Relaxed structures: WFeCo2

In WFeCo2, one Fe atom in 8 was replaced by Mn, Ni or Ru. All runs used one cell of 32 atoms, in which the atoms and the lattice relaxed.

WFeCo2 (P4/mmm), relaxed in r2SCAN:
{"group": "P4/mmm", "cell": {"a": 3.53, "c": 3.622}, "sites": [["Co", "2e", 0, 0.5, 0.5], ["Fe", "1c", 0.5, 0.5, 0], ["W", "1a", 0, 0, 0]]}

WFeCo2 (P4/mmm), relaxed in PBEsol:
{"group": "P4/mmm", "cell": {"a": 3.524, "c": 3.607}, "sites": [["Co", "2e", 0, 0.5, 0.5], ["Fe", "1c", 0.5, 0.5, 0], ["W", "1a", 0, 0, 0]]}

WFeCo2 (P4/mmm), relaxed in r2SCAN+rVV10:
{"group": "P4/mmm", "cell": {"a": 3.521, "c": 3.612}, "sites": [["Co", "2e", 0, 0.5, 0.5], ["Fe", "1c", 0.5, 0.5, 0], ["W", "1a", 0, 0, 0]]}

Mn substituting for Fe in WFeCo2 (P4/mmm), 1 in 8, spin-polarized, relaxed in r2SCAN:
{"group": "I4/mmm", "cell": {"a": 10.26, "c": 7.076}, "sites": [["Co", "16k", 0.1248, 0.3752, 0.25], ["Co", "16m", 0.1255, 0.1255, 0.2515], ["Fe", "2b", 0, 0, 0.5], ["Fe", "4c", 0, 0.5, 0], ["Fe", "8h", 0.2495, 0.2495, 0], ["Mn", "2a", 0, 0, 0], ["W", "8i", 0, 0.2497, 0], ["W", "8j", 0, 0.2503, 0.5]]}

Mn substituting for Fe in WFeCo2 (P4/mmm), 1 in 8, spin-polarized, relaxed in PBEsol:
{"group": "I4/mmm", "cell": {"a": 9.985, "c": 7.207}, "sites": [["Co", "16k", 0.125, 0.375, 0.25], ["Co", "16m", 0.1253, 0.1253, 0.2492], ["Fe", "2b", 0, 0, 0.5], ["Fe", "4c", 0, 0.5, 0], ["Fe", "8h", 0.2498, 0.2498, 0], ["Mn", "2a", 0, 0, 0], ["W", "8i", 0, 0.2518, 0], ["W", "8j", 0, 0.2496, 0.5]]}

Mn substituting for Fe in WFeCo2 (P4/mmm), 1 in 8, spin-polarized, relaxed in r2SCAN+rVV10:
{"group": "I4/mmm", "cell": {"a": 10.225, "c": 7.059}, "sites": [["Co", "16k", 0.1249, 0.3751, 0.25], ["Co", "16m", 0.1255, 0.1255, 0.2515], ["Fe", "2b", 0, 0, 0.5], ["Fe", "4c", 0, 0.5, 0], ["Fe", "8h", 0.2495, 0.2495, 0], ["Mn", "2a", 0, 0, 0], ["W", "8i", 0, 0.2497, 0], ["W", "8j", 0, 0.2503, 0.5]]}

Ni substituting for Fe in WFeCo2 (P4/mmm), 1 in 8, relaxed in r2SCAN:
{"group": "I4/mmm", "cell": {"a": 10.01, "c": 7.216}, "sites": [["Co", "16k", 0.1247, 0.3753, 0.25], ["Co", "16m", 0.1251, 0.1251, 0.2496], ["Fe", "2b", 0, 0, 0.5], ["Fe", "4c", 0, 0.5, 0], ["Fe", "8h", 0.2497, 0.2497, 0.5], ["Ni", "2a", 0, 0, 0], ["W", "8i", 0, 0.2528, 0], ["W", "8j", 0, 0.2499, 0.5]]}

Ni substituting for Fe in WFeCo2 (P4/mmm), 1 in 8, relaxed in PBEsol:
{"group": "I4/mmm", "cell": {"a": 9.99, "c": 7.189}, "sites": [["Co", "16k", 0.1247, 0.3753, 0.25], ["Co", "16m", 0.1252, 0.1252, 0.2498], ["Fe", "2b", 0, 0, 0.5], ["Fe", "4c", 0, 0.5, 0], ["Fe", "8h", 0.2498, 0.2498, 0.5], ["Ni", "2a", 0, 0, 0], ["W", "8i", 0, 0.2527, 0], ["W", "8j", 0, 0.2499, 0.5]]}

Ni substituting for Fe in WFeCo2 (P4/mmm), 1 in 8, relaxed in r2SCAN+rVV10:
{"group": "I4/mmm", "cell": {"a": 9.984, "c": 7.196}, "sites": [["Co", "16k", 0.1247, 0.3753, 0.25], ["Co", "16m", 0.1251, 0.1251, 0.2496], ["Fe", "2b", 0, 0, 0.5], ["Fe", "4c", 0, 0.5, 0], ["Fe", "8h", 0.2497, 0.2497, 0.5], ["Ni", "2a", 0, 0, 0], ["W", "8i", 0, 0.2527, 0], ["W", "8j", 0, 0.2499, 0.5]]}

Ru substituting for Fe in WFeCo2 (P4/mmm), 1 in 8, relaxed in r2SCAN:
{"group": "I4/mmm", "cell": {"a": 10.027, "c": 7.265}, "sites": [["Co", "16k", 0.1248, 0.3752, 0.25], ["Co", "16m", 0.1264, 0.1264, 0.2532], ["Fe", "2b", 0, 0, 0.5], ["Fe", "4c", 0, 0.5, 0], ["Fe", "8h", 0.2492, 0.2492, 0], ["Ru", "2a", 0, 0, 0], ["W", "8i", 0, 0.2546, 0], ["W", "8j", 0, 0.25, 0.5]]}

Ru substituting for Fe in WFeCo2 (P4/mmm), 1 in 8, relaxed in PBEsol:
{"group": "I4/mmm", "cell": {"a": 10.009, "c": 7.233}, "sites": [["Co", "16k", 0.1248, 0.3752, 0.25], ["Co", "16m", 0.1264, 0.1264, 0.253], ["Fe", "2b", 0, 0, 0.5], ["Fe", "4c", 0, 0.5, 0], ["Fe", "8h", 0.2492, 0.2492, 0], ["Ru", "2a", 0, 0, 0], ["W", "8i", 0, 0.2546, 0], ["W", "8j", 0, 0.25, 0.5]]}

Ru substituting for Fe in WFeCo2 (P4/mmm), 1 in 8, relaxed in r2SCAN+rVV10:
{"group": "I4/mmm", "cell": {"a": 10.002, "c": 7.244}, "sites": [["Co", "16k", 0.1248, 0.3752, 0.25], ["Co", "16m", 0.1264, 0.1264, 0.2532], ["Fe", "2b", 0, 0, 0.5], ["Fe", "4c", 0, 0.5, 0], ["Fe", "8h", 0.2492, 0.2492, 0], ["Ru", "2a", 0, 0, 0], ["W", "8i", 0, 0.2546, 0], ["W", "8j", 0, 0.25, 0.5]]}
